Relaxed structures: Ba2TiTe4

In Ba2TiTe4, every Ti atom was replaced by Sn or Hf. Each began in the structure of Ba2TiTe4, and the atoms and the lattice relaxed within its symmetry.

Ba2SnTe4 (I4/mmm), held on the lattice of Ba2TiTe4, relaxed in PBEsol (VASP):
{"group": "I4/mmm", "cell": {"a": 5.27, "c": 17.372}, "sites": [["Ba", "4e", 0, 0, 0.3579], ["Sn", "2a", 0, 0, 0], ["Te", "4c", 0, 0.5, 0], ["Te", "4e", 0, 0, 0.1711]]}
